Relaxed structures: Sr2TiFeO6

In Sr2TiFeO6, one Sr atom in 8 was replaced by Ca or Ba. All runs used one cell of 40 atoms, in which the atoms and the lattice relaxed.

Ca substituting for Sr in Sr2TiFeO6 (Fm-3m), 1 in 8, spin-polarized, relaxed in r2SCAN:
{"group": "P-43m", "cell": {"a": 7.727}, "sites": [["Ca", "1a", 0, 0, 0], ["Fe", "4e", 0.2496, 0.2496, 0.7504], ["O", "12i", 0.0017, 0.2479, 0.7521], ["O", "12i", 0.2493, 0.2493, 0.5016], ["Sr", "1b", 0.5, 0.5, 0.5], ["Sr", "3c", 0, 0.5, 0.5], ["Sr", "3d", 0, 0, 0.5], ["Ti", "4e", 0.2488, 0.2488, 0.2488]]}

Ca substituting for Sr in Sr2TiFeO6 (Fm-3m), 1 in 8, spin-polarized, relaxed in PBEsol (doubtful):
{"group": "P-43m", "cell": {"a": 7.6}, "sites": [["Ca", "1a", 0, 0, 0], ["Fe", "4e", 0.2494, 0.2494, 0.7506], ["O", "12i", 0.0053, 0.2479, 0.7521], ["O", "12i", 0.2493, 0.2493, 0.505], ["Sr", "1b", 0.5, 0.5, 0.5], ["Sr", "3c", 0, 0.5, 0.5], ["Sr", "3d", 0, 0, 0.5], ["Ti", "4e", 0.249, 0.249, 0.249]]}

Ba substituting for Sr in Sr2TiFeO6 (Fm-3m), 1 in 8, spin-polarized, relaxed in r2SCAN:
{"group": "P-43m", "cell": {"a": 7.768}, "sites": [["Ba", "1a", 0, 0, 0], ["Fe", "4e", 0.2507, 0.2507, 0.7493], ["O", "12i", 0.0015, 0.2535, 0.7465], ["O", "12i", 0.2512, 0.2512, 0.5014], ["Sr", "1b", 0.5, 0.5, 0.5], ["Sr", "3c", 0, 0.5, 0.5], ["Sr", "3d", 0, 0, 0.5], ["Ti", "4e", 0.2519, 0.2519, 0.2519]]}

Ba substituting for Sr in Sr2TiFeO6 (Fm-3m), 1 in 8, spin-polarized, relaxed in PBEsol (doubtful):
{"group": "P-43m", "cell": {"a": 7.638}, "sites": [["Ba", "1a", 0, 0, 0], ["Fe", "4e", 0.251, 0.251, 0.749], ["O", "12i", 0.005, 0.2534, 0.7466], ["O", "12i", 0.251, 0.251, 0.5051], ["Sr", "1b", 0.5, 0.5, 0.5], ["Sr", "3c", 0, 0.5, 0.5], ["Sr", "3d", 0, 0, 0.5], ["Ti", "4e", 0.2516, 0.2516, 0.2516]]}
